Crystal record: Ga6AsP2Sb3 (C2/m)

This crystal was derived from In2AsSb (R-3m; itself made from InSb by substitution) by replacing 66.7% of the As by P in an ordered pattern, then replacing In by Ga.

The DFT code relaxed the cell in r2SCAN, with the DFT code's soft PAW datasets, plane waves to 500 eV, Gaussian smearing of 0.1 eV. A copy was also relaxed with the hybrid HSE06 and PBEsol.

Computing times, on virtual CPUs of a shared AMD EPYC server
Method | k-points | One run
r2SCAN | 6×6×5 | 2.7 min on 1 CPU
PBEsol | 6×6×5 | 1.7 min on 1 CPU
r2SCAN+SOC | 6×6×5 | 2 min on 4 CPUs
HSE06 | 6×6×5 | 2 min on 8 CPUs
One run is the wall time to compute the 12-atom cell from scratch, at fixed geometry with those k-points, plus any analysis of its bands, orbitals and charges, which differs between methods.

The formation energy's elemental references include orthorhombic P. HSE06 tends to make a metal's bands too wide and its moments too large, so a GGA is often nearer to measurement. The density of states is a broadened average over interpolated bands, and can be 20% or more from the value at the Fermi level itself.

The crystal is monoclinic (C2/m). Its primitive cell in extended XYZ format, in Å:
12
Lattice="0.0196 6.4898 -0.0082 5.6497 3.2619 -0.0163 -1.8683 -1.0787 -6.7115" pbc="T T T"
P 3.783 4.338 -3.372
P 1.888 1.096 -3.364
As 0.021 4.331 -3.364
Ga 3.708 2.211 -1.964
Ga 0.008 2.094 -1.955
Ga 1.969 5.456 -1.99
Ga 3.722 6.468 -4.754
Ga 0.013 0.078 -4.764
Ga 1.963 3.223 -4.772
Sb 0.024 6.482 -0.008
Sb 1.885 3.259 -0.008
Sb 3.78 6.501 -0.016

Formation energy (eV/atom): r2SCAN gives 0.009, HSE06 gives 0.005, PBEsol gives −0.033
Volume per atom (Å³): r2SCAN gives 20.49, HSE06 gives 20.51, PBEsol gives 20.12
Bulk modulus (GPa): PBEsol gives 73
Density of states within 0.4 eV of E_F (states/eV per atom): r2SCAN gives 0.41, HSE06 gives 0.36, PBEsol gives 0.42
Highest phonon at Γ (cm⁻¹): r2SCAN gives 256, PBEsol gives 265

It has no band gap in r2SCAN. It has none in HSE06 either.

At 0 K, r2SCAN finds no imaginary vibration at the zone centre.